Relaxed structures: CdHgZn2S4

In CdHgZn2S4, a fraction x of the S atoms was replaced by Se. Every composition used one cell of 16 atoms with 8 of these sites, and the atoms and the lattice relaxed.

CdHgZn2S4 (Cm), relaxed in PBEsol (VASP):
{"group": "Cm", "cell": {"a": 6.838, "b": 3.95, "c": 13.268, "beta": 99.91}, "sites": [["Cd", "2a", 0.001, 0, 0.003], ["Hg", "2a", 0.002, 0.5, 0.5053], ["S", "2a", 0.0649, 0, 0.1951], ["S", "2a", 0.0657, 0.5, 0.6974], ["S", "2a", 0.3084, 0.5, 0.4245], ["S", "2a", 0.3089, 0, 0.9266], ["Zn", "2a", 0.2493, 0.5, 0.2482], ["Zn", "2a", 0.2499, 0, 0.7498]]}

CdHgZn2Se4 (Cm), relaxed in PBEsol (VASP):
{"group": "Cm", "cell": {"a": 7.178, "b": 4.145, "c": 13.866, "beta": 99.95}, "sites": [["Cd", "2a", 0.0009, 0, 0.0027], ["Hg", "2a", 0.0019, 0.5, 0.5044], ["Se", "2a", 0.0648, 0, 0.1949], ["Se", "2a", 0.0656, 0.5, 0.6969], ["Se", "2a", 0.3089, 0.5, 0.426], ["Se", "2a", 0.3092, 0, 0.9278], ["Zn", "2a", 0.249, 0.5, 0.2479], ["Zn", "2a", 0.2498, 0, 0.7494]]}
